Relaxed structures: WS3

Hydrostatic pressure was applied to WS3. The atoms and the lattice relaxed at each pressure.

WS3 (P6/mmm), at 2 GPa, relaxed in PBEsol (VASP):
{"group": "P6/mmm", "cell": {"a": 8.947, "c": 4.604}, "sites": [["S", "3g", 0, 0.5, 0.5], ["S", "6l", 0.2117, 0.4234, 0], ["W", "3f", 0, 0.5, 0]]}

WS3 (P6/mmm), at 4 GPa, relaxed in PBEsol (VASP):
{"group": "P6/mmm", "cell": {"a": 8.871, "c": 4.575}, "sites": [["S", "3g", 0, 0.5, 0.5], ["S", "6l", 0.2099, 0.4198, 0], ["W", "3f", 0, 0.5, 0]]}

WS3 (P6/mmm), at 6 GPa, relaxed in PBEsol (VASP):
{"group": "P6/mmm", "cell": {"a": 8.8, "c": 4.547}, "sites": [["S", "3g", 0, 0.5, 0.5], ["S", "6l", 0.2081, 0.4161, 0], ["W", "3f", 0, 0.5, 0]]}
